Relaxed structures: Ba3TiO5

In Ba3TiO5, every Ti atom was replaced by V, Ge or Hf. Each began in the structure of Ba3TiO5, and the atoms and the lattice relaxed within its symmetry.

Ba3TiO5 (I4/mcm), relaxed in PBE (Quantum ESPRESSO):
{"group": "I4/mcm", "cell": {"a": 7.398, "c": 11.972}, "sites": [["Ba", "4a", 0, 0, 0.25], ["Ba", "8h", 0.1815, 0.3185, 0], ["O", "4c", 0, 0, 0], ["O", "16l", 0.1384, 0.3616, 0.3427], ["Ti", "4b", 0, 0.5, 0.25]]}

Ba3VO5 (I4/mcm), spin-polarized, relaxed in PBE (Quantum ESPRESSO):
{"group": "I4/mcm", "cell": {"a": 7.37, "c": 11.898}, "sites": [["Ba", "4a", 0, 0, 0.25], ["Ba", "8h", 0.1815, 0.3185, 0], ["O", "4c", 0, 0, 0], ["O", "16l", 0.1356, 0.3644, 0.3428], ["V", "4b", 0, 0.5, 0.25]]}

Ba3HfO5 (I4/mcm), unstable to distortion according to a learned potential, relaxed in PBE (Quantum ESPRESSO):
{"group": "I4/mcm", "cell": {"a": 7.445, "c": 12.508}, "sites": [["Ba", "4a", 0, 0, 0.25], ["Ba", "8h", 0.1854, 0.3146, 0], ["Hf", "4b", 0, 0.5, 0.25], ["O", "4c", 0, 0, 0], ["O", "16l", 0.147, 0.353, 0.3453]]}
